Relaxed structures: MgPb2Sn2Te5

In MgPb2Sn2Te5, every Mg atom was replaced by Zn or Hg. Each began in the structure of MgPb2Sn2Te5, and the atoms and the lattice relaxed within its symmetry.

MgPb2Sn2Te5 (R3m), relaxed in PBEsol (VASP):
{"group": "R3m", "cell": {"a": 4.446, "c": 54.401}, "sites": [["Mg", "3a", 0, 0, 0.1995], ["Pb", "3a", 0, 0, 0.4012], ["Pb", "3a", 0, 0, 0.5977], ["Sn", "3a", 0, 0, 0.8028], ["Sn", "3a", 0, 0, 0.9993], ["Te", "3a", 0, 0, 0.103], ["Te", "3a", 0, 0, 0.2994], ["Te", "3a", 0, 0, 0.5034], ["Te", "3a", 0, 0, 0.699], ["Te", "3a", 0, 0, 0.8947]]}

MgPb2Sn2Te5 (R3m), relaxed in TM (VASP):
{"group": "R3m", "cell": {"a": 4.442, "c": 54.559}, "sites": [["Mg", "3a", 0, 0, 0.8007], ["Pb", "3a", 0, 0, 0.4024], ["Pb", "3a", 0, 0, 0.5986], ["Sn", "3a", 0, 0, 0.0002], ["Sn", "3a", 0, 0, 0.1969], ["Te", "3a", 0, 0, 0.106], ["Te", "3a", 0, 0, 0.3011], ["Te", "3a", 0, 0, 0.4968], ["Te", "3a", 0, 0, 0.7005], ["Te", "3a", 0, 0, 0.8968]]}

MgPb2Sn2Te5 (R3m), relaxed in vdW-DF-C09 (SIESTA):
{"group": "R3m", "cell": {"a": 4.48, "c": 54.967}, "sites": [["Mg", "3a", 0, 0, 0.8003], ["Pb", "3a", 0, 0, 0.4024], ["Pb", "3a", 0, 0, 0.5989], ["Sn", "3a", 0, 0, 0.0008], ["Sn", "3a", 0, 0, 0.1972], ["Te", "3a", 0, 0, 0.1052], ["Te", "3a", 0, 0, 0.3009], ["Te", "3a", 0, 0, 0.4963], ["Te", "3a", 0, 0, 0.7008], ["Te", "3a", 0, 0, 0.8972]]}

ZnPb2Sn2Te5 (R3m), unstable to distortion according to a learned potential, relaxed in r2SCAN (VASP) (doubtful: this method may have relaxed the cell to another structure than the given one):
{"group": "R3m", "cell": {"a": 4.439, "c": 58.041}, "sites": [["Pb", "3a", 0, 0, 0.4044], ["Pb", "3a", 0, 0, 0.6001], ["Sn", "3a", 0, 0, 0.0013], ["Sn", "3a", 0, 0, 0.8054], ["Te", "3a", 0, 0, 0.1003], ["Te", "3a", 0, 0, 0.296], ["Te", "3a", 0, 0, 0.4998], ["Te", "3a", 0, 0, 0.6956], ["Te", "3a", 0, 0, 0.8892], ["Zn", "3a", 0, 0, 0.2079]]}

ZnPb2Sn2Te5 (R3m), unstable to distortion according to a learned potential, relaxed in vdW-DF-C09 (SIESTA):
{"group": "R3m", "cell": {"a": 4.447, "c": 54.47}, "sites": [["Pb", "3a", 0, 0, 0.4018], ["Pb", "3a", 0, 0, 0.596], ["Sn", "3a", 0, 0, 0.8045], ["Sn", "3a", 0, 0, 0.9987], ["Te", "3a", 0, 0, 0.104], ["Te", "3a", 0, 0, 0.2983], ["Te", "3a", 0, 0, 0.505], ["Te", "3a", 0, 0, 0.6991], ["Te", "3a", 0, 0, 0.893], ["Zn", "3a", 0, 0, 0.1995]]}

HgPb2Sn2Te5 (R3m), unstable to distortion according to a learned potential, relaxed in r2SCAN (VASP):
{"group": "R3m", "cell": {"a": 4.522, "c": 55.189}, "sites": [["Hg", "3a", 0, 0, 0.8027], ["Pb", "3a", 0, 0, 0.4032], ["Pb", "3a", 0, 0, 0.5996], ["Sn", "3a", 0, 0, 0.0013], ["Sn", "3a", 0, 0, 0.1976], ["Te", "3a", 0, 0, 0.1028], ["Te", "3a", 0, 0, 0.2997], ["Te", "3a", 0, 0, 0.4981], ["Te", "3a", 0, 0, 0.6989], ["Te", "3a", 0, 0, 0.896]]}

HgPb2Sn2Te5 (R3m), unstable to distortion according to a learned potential, relaxed in TM (VASP):
{"group": "R3m", "cell": {"a": 4.47, "c": 54.196}, "sites": [["Hg", "3a", 0, 0, 0.8014], ["Pb", "3a", 0, 0, 0.4027], ["Pb", "3a", 0, 0, 0.5988], ["Sn", "3a", 0, 0, 0.0008], ["Sn", "3a", 0, 0, 0.1969], ["Te", "3a", 0, 0, 0.104], ["Te", "3a", 0, 0, 0.3008], ["Te", "3a", 0, 0, 0.4985], ["Te", "3a", 0, 0, 0.6998], ["Te", "3a", 0, 0, 0.8964]]}

HgPb2Sn2Te5 (R3m), unstable to distortion according to a learned potential, relaxed in vdW-DF-C09 (SIESTA):
{"group": "R3m", "cell": {"a": 4.502, "c": 54.657}, "sites": [["Hg", "3a", 0, 0, 0.8008], ["Pb", "3a", 0, 0, 0.4026], ["Pb", "3a", 0, 0, 0.5989], ["Sn", "3a", 0, 0, 0.0009], ["Sn", "3a", 0, 0, 0.1971], ["Te", "3a", 0, 0, 0.1041], ["Te", "3a", 0, 0, 0.3006], ["Te", "3a", 0, 0, 0.4975], ["Te", "3a", 0, 0, 0.7005], ["Te", "3a", 0, 0, 0.897]]}
